Sr7CaNi4 (P1)

This crystal was modelled from Ca2Ni (C2/m) by replacing 87.5% of the Ca by Sr in an ordered pattern.

Method
We optimised the atoms and lattice with plane-wave r2SCAN. We then ran the hybrid HSE06 on the result. For comparison we relaxed it with PBEsol.

Computing times, on virtual CPUs of a shared AMD EPYC server
Method | k-points | One run
r2SCAN | 5×5×5 | 4.1 min on 2 CPUs
PBEsol | 5×5×5 | 2.4 min on 2 CPUs
r2SCAN (second run) | 5×5×5 | 3.2 min on 2 CPUs
HSE06 | 5×5×5 | 7 min on 12 CPUs
One run is the wall time to compute the 12-atom cell from scratch, at fixed geometry with those k-points, plus any analysis of its bands, orbitals and charges, which differs between methods.

The properties listed below are for a state with no moment on Ni. HSE06 tends to make a metal's bands too wide and its moments too large, so a GGA is often nearer to measurement. The density of states is a broadened average over interpolated bands, and can be 20% or more from the value at the Fermi level itself.

Structure
data_Sr7CaNi4
_symmetry_space_group_name_H-M 'P1'
_symmetry_Int_Tables_number 1
_cell_length_a 7.942
_cell_length_b 7.943
_cell_length_c 8.168
_cell_angle_alpha 88.83
_cell_angle_beta 73.41
_cell_angle_gamma 62.84
loop_
_atom_site_label
_atom_site_fract_x
_atom_site_fract_y
_atom_site_fract_z
Sr1 0.1858 0.0987 0.8156
Sr2 0.6907 0.595 0.8162
Sr3 0.3138 0.3994 0.1777
Sr4 0.8091 0.9013 0.1808
Sr5 0.2644 0.9339 0.3293
Sr6 0.7703 0.4302 0.33
Sr7 0.2289 0.5686 0.68
Ca1 0.7208 0.0573 0.6718
Ni1 0.421 0.158 0.4817
Ni2 0.9173 0.6628 0.4829
Ni3 0.0918 0.3493 0.5145
Ni4 0.5859 0.8455 0.5195

Stability
At 0 K, the machine-learned potential PET-OMat-S finds no imaginary vibration at the zone centre. Its r2SCAN energy of mixing from Ca2Ni and Sr2Ni in the C2/m structure is +4 meV/atom.

Properties
Property | r2SCAN | HSE06 | PBEsol
Formation energy (eV/atom) | −0.005 | n/a | −0.029
Volume per atom (Å³) | 36.31 | n/a | 33.54
Density of states within 0.4 eV of E_F (states/eV per atom) | 0.89 | 0.67 | 0.93

It has no band gap in r2SCAN. It has none in HSE06 either.